Relaxed structures: In4NPAs2

In In4NPAs2, every In atom was replaced by Al or Ga. Each began in the structure of In4NPAs2, and the atoms and the lattice relaxed within its symmetry.

In4NPAs2 (P-4m2), relaxed in LDA (GPAW):
{"group": "P-4m2", "cell": {"a": 4.037, "c": 11.283}, "sites": [["As", "2f", 0.5, 0.5, 0.2286], ["In", "2g", 0, 0.5, 0.0885], ["In", "2g", 0, 0.5, 0.632], ["N", "1a", 0, 0, 0], ["P", "1d", 0, 0, 0.5]]}

In4NPAs2 (P-4m2), relaxed in BEEF-vdW (VASP):
{"group": "P-4m2", "cell": {"a": 4.163, "c": 11.694}, "sites": [["As", "2f", 0.5, 0.5, 0.2302], ["In", "2g", 0, 0.5, 0.0906], ["In", "2g", 0, 0.5, 0.6307], ["N", "1a", 0, 0, 0], ["P", "1d", 0, 0, 0.5]]}

In4NPAs2 (P-4m2), relaxed in HSE06 (VASP):
{"group": "P-4m2", "cell": {"a": 4.094, "c": 11.389}, "sites": [["As", "2f", 0.5, 0.5, 0.2285], ["In", "2g", 0, 0.5, 0.0892], ["In", "2g", 0, 0.5, 0.6321], ["N", "1a", 0, 0, 0], ["P", "1d", 0, 0, 0.5]]}

Al4NPAs2 (P-4m2), relaxed in LDA (GPAW):
{"group": "P-4m2", "cell": {"a": 3.745, "c": 10.24}, "sites": [["Al", "2g", 0, 0.5, 0.0751], ["Al", "2g", 0, 0.5, 0.6364], ["As", "2f", 0.5, 0.5, 0.2199], ["N", "1a", 0, 0, 0], ["P", "1d", 0, 0, 0.5]]}

Al4NPAs2 (P-4m2), relaxed in BEEF-vdW (VASP):
{"group": "P-4m2", "cell": {"a": 3.795, "c": 10.489}, "sites": [["Al", "2g", 0, 0.5, 0.0784], ["Al", "2g", 0, 0.5, 0.6345], ["As", "2f", 0.5, 0.5, 0.2224], ["N", "1a", 0, 0, 0], ["P", "1d", 0, 0, 0.5]]}

Al4NPAs2 (P-4m2), relaxed in SCAN (VASP):
{"group": "P-4m2", "cell": {"a": 3.759, "c": 10.352}, "sites": [["Al", "2g", 0, 0.5, 0.0774], ["Al", "2g", 0, 0.5, 0.6357], ["As", "2f", 0.5, 0.5, 0.2214], ["N", "1a", 0, 0, 0], ["P", "1d", 0, 0, 0.5]]}

Al4NPAs2 (P-4m2), relaxed in HSE06 (VASP):
{"group": "P-4m2", "cell": {"a": 3.762, "c": 10.352}, "sites": [["Al", "2g", 0, 0.5, 0.0771], ["Al", "2g", 0, 0.5, 0.6358], ["As", "2f", 0.5, 0.5, 0.2211], ["N", "1a", 0, 0, 0], ["P", "1d", 0, 0, 0.5]]}

Ga4NPAs2 (P-4m2), relaxed in LDA (GPAW):
{"group": "P-4m2", "cell": {"a": 3.761, "c": 10.506}, "sites": [["As", "2f", 0.5, 0.5, 0.2285], ["Ga", "2g", 0, 0.5, 0.0884], ["Ga", "2g", 0, 0.5, 0.632], ["N", "1a", 0, 0, 0], ["P", "1d", 0, 0, 0.5]]}

Ga4NPAs2 (P-4m2), relaxed in BEEF-vdW (VASP):
{"group": "P-4m2", "cell": {"a": 3.839, "c": 10.787}, "sites": [["As", "2f", 0.5, 0.5, 0.2307], ["Ga", "2g", 0, 0.5, 0.0909], ["Ga", "2g", 0, 0.5, 0.63], ["N", "1a", 0, 0, 0], ["P", "1d", 0, 0, 0.5]]}

Ga4NPAs2 (P-4m2), relaxed in SCAN (VASP):
{"group": "P-4m2", "cell": {"a": 3.783, "c": 10.529}, "sites": [["As", "2f", 0.5, 0.5, 0.2298], ["Ga", "2g", 0, 0.5, 0.0902], ["Ga", "2g", 0, 0.5, 0.6309], ["N", "1a", 0, 0, 0], ["P", "1d", 0, 0, 0.5]]}

Ga4NPAs2 (P-4m2), relaxed in HSE06 (VASP):
{"group": "P-4m2", "cell": {"a": 3.78, "c": 10.569}, "sites": [["As", "2f", 0.5, 0.5, 0.229], ["Ga", "2g", 0, 0.5, 0.0889], ["Ga", "2g", 0, 0.5, 0.6314], ["N", "1a", 0, 0, 0], ["P", "1d", 0, 0, 0.5]]}
